Cubic LiBa4Nb3O12 from first principles

LiBa4Nb3O12 was built from LiBa4Ta3O12 (Im-3m) by replacing Ta by Nb.

The geometry is from HSE06 (VASP, 520 eV cutoff) under symmetry constraints. Single-point runs followed with G0W0@r2SCAN (VASP). Values from r2SCAN (VASP) and the machine-learned potential SevenNet-0 follow a separate relaxation.

Computing times, on virtual CPUs of a shared Intel Xeon server
Method | k-points | One run
HSE06 (VASP) | 2×2×2 | 7.5 min on 16 CPUs
r2SCAN (VASP) | 4×4×4 | 4.1 min on 2 CPUs
mBJ (VASP) | 4×4×4 | 41 min on 1 CPU
DD-r2SCANH (VASP) | 2×2×2 | 5.1 min on 12 CPUs
G0W0@r2SCAN (VASP) | 3×3×3 | 33 min on 16 CPUs
evGW@r2SCAN (VASP) | 2×2×2 | 14 min on 16 CPUs
G0W0+BSE (VASP) | 4×4×4 | 31 min on 16 CPUs
SevenNet-0 | n/a | under 1 s on 1 CPU
One run is the wall time to compute the 20-atom cell from scratch, at fixed geometry with those k-points, plus any analysis of its bands, orbitals and charges, which differs between methods. One run of DD-r2SCANH (VASP) leaves out the run for its permittivity. Semilocal runs correct the energies, forces and stresses of HSE06 (VASP) for a coarse k-mesh, and a single run's time leaves them out. The time of a method with +BSE in its name includes its semilocal bands and screening, but not the run whose gap it borrows.

A machine-learned potential finds that this structure, once disturbed, distorts and gains at least 8 meV per atom. The G0W0@r2SCAN k-mesh misses a band edge, which was reached by a step of 0.09 eV along the r2SCAN bands. Optical values are for the mean permittivity over polarisations, from direct transitions, broadened by 0.1 eV or more, and lack excitons, local fields and phonons. They have a k-mesh of their own (6×6×6), which can leave them a few per cent off. For G0W0@r2SCAN they come from the transitions of r2SCAN, all moved by the difference between the direct gaps, which can jump by a few tenths of an eV where that gap changes its k-point or its bands. For HSE06 they come from its own bands, often on a coarser mesh. The onset of absorption is not the band gap. In tests on known crystals, it was typically 23% too low in PBEsol and 8% too low in r2SCAN, but 9% too high with the hybrid HSE06. In tests on transparent crystals, the index at 589 nm was typically 11% too high in PBEsol and 6% too high in r2SCAN, and 3 or 4% off with the hybrid HSE06. In tests on known crystals, the index and extinction at 193 nm were typically 0.1 off, and at times 0.6. A method whose gap is too narrow can find absorption in a crystal that is really transparent at that wavelength. The HSE06 k-mesh is coarse, which can put its gap about 0.05 eV off.

Property | HSE06 | G0W0@r2SCAN | r2SCAN | SevenNet-0
Band gap (eV) | 4.06 | 4.15 | 2.89 | n/a
Formation energy (eV/atom) | −2.986 | n/a | −3.164 | −2.806
Volume per atom (Å³) | 13.77 | n/a | 13.90 | 14.52
Onset of strong absorption (10 per μm), in eV | 4.47 | 4.47 | 3.30 | n/a
Reflectance at 589 nm (%) | 13.2 | 13.8 | 16.6 | n/a
Refractive index at 589 nm | 2.14 | 2.18 | 2.38 | n/a
Extinction coefficient at 193 nm | 1.18 | 1.37 | 0.59 | n/a
Bulk modulus (GPa) | n/a | n/a | n/a | 122

In HSE06 the gap is indirect; the valence edge is mainly O p; the conduction edge is mainly Nb d. evGW@r2SCAN tends to overestimate gaps. The self-consistent evGW@r2SCAN in the program VASP gives a band gap of 4.66 eV. Excitons were added by the Bethe-Salpeter equation (G0W0+BSE, in VASP), on r2SCAN bands moved rigidly to the gap of G0W0@r2SCAN. In tests, such excitons' binding energies lay 10 to 90% above those of published calculations. The ions are held still. In a polar crystal their screening weakens the real binding, at times severalfold if it is well under 1 eV. The equation's k-mesh and limited bands can put its refractive index 5% off, or 10% near the absorption edge. Too narrow a borrowed gap puts the excitons too low by as much, and an index too high. In G0W0+BSE, the lowest direct exciton's binding energy is 0.93 eV, the lowest bright exciton's energy is 3.60 eV, the onset of strong absorption is 3.47 eV and the mean refractive index at 589 nm is 2.23. The binding energy counts from the smallest direct gap, and that exciton is dark or weak.

At 0 K, PBEsol in the program VASP finds it unstable, with imaginary vibration at the zone centre (down to 124i cm⁻¹).

Cubic, Im-3m (No. 229), with a = 8.198 Å
Li 2a (0, 0, 0)
O 12d (0, 1/4, 1/2), 12e (0, 0, 0.269)
Ba 8c (1/4, 1/4, 1/4)
Nb 6b (0, 0, 1/2)

Li has 6 O at 2.21 Å; Nb has 6 O at 1.89 to 2.05 Å.